Trigonal SrAu2In from first principles

The starting structure is a calculated one from the Alexandria database (agm003170870).

Method
Our DFT code relaxed the cell in r2SCAN, with our DFT code's soft PAW datasets, plane waves to 500 eV, Gaussian smearing of 0.1 eV. A copy was also relaxed with the hybrid HSE06 (our DFT code).

Computing times, on virtual CPUs of a shared AMD EPYC server
Method | k-points | One run
r2SCAN (our DFT code) | 9×9×9 | 48 s on 1 CPU
SCAN (VASP) | 9×9×9 | not given
HSE06 (our DFT code) | 7×7×7 | 36 s on 4 CPUs
One run is the wall time to compute the 4-atom cell from scratch, at fixed geometry with those k-points, plus any analysis of its bands, orbitals and charges, which differs between methods.

The plasma energy is the unscreened one, from the bands' slopes on the Fermi surface, which was sampled on a fine grid of its own, and not on the k-mesh. It is not the plasmon's energy, which is shifted by transitions between bands. Among metals that have been measured, Drude fits to optical data mostly come within 10% of such values for simple and noble metals. They are up to about 40% lower for transition metals and their compounds, and lower still for strongly correlated ones. The mean over directions is a root mean square, and can be far from the value in any one direction: here the values in the basal plane and along c differ by a factor of up to 1.8. Spin-orbit coupling can matter with Au: in tests on metals with 5d elements, it lowered the plasma energy by 5% typically and 17% at most. The resistivity is only the part that phonons cause in a perfect, ordered crystal, by the Boltzmann equation with harmonic phonons and no thermal expansion. In tests, half of 74 compounds measured 1.1 to 2 times r2SCAN's value, or 1.2 to 2.1 times PBEsol's, in part from their defects. A quarter measured more, carbides often several times as much, and a few about a third less than was computed. Spin-orbit coupling is left out, and can matter with Au: in tests with Ta, W, Re, Ir and Pt, leaving it out put the resistivity 4 to 36% low. The mean over directions is the inverse of the mean conductivity, and is near a polycrystal's value. HSE06 tends to make a metal's bands too wide and its moments too large, so a GGA is often nearer to measurement.

Structure
The crystal is trigonal, R-3m (No. 166, hexagonal axes), with a = 4.760 Å, c = 15.496 Å. Its sites are Sr 3a (0, 0, 0); In 3b (0, 0, 1/2); Au 6c (0, 0, 0.2102).

Properties
Formation energy (eV/atom): r2SCAN gives −0.637, HSE06 gives −0.573
Volume per atom (Å³): r2SCAN gives 25.34, HSE06 gives 25.85
Resistivity from phonons at 300 K (mean over directions), in μΩ cm: r2SCAN gives 16.8
Drude plasma energy (mean over directions), in eV: r2SCAN gives 6.43

It has no band gap in r2SCAN. It has none in HSE06 either. GAM in the program VASP has no result, as it relaxes the parent to another structure.

Stability
At 0 K, r2SCAN finds no imaginary vibration in a supercell of 108 atoms.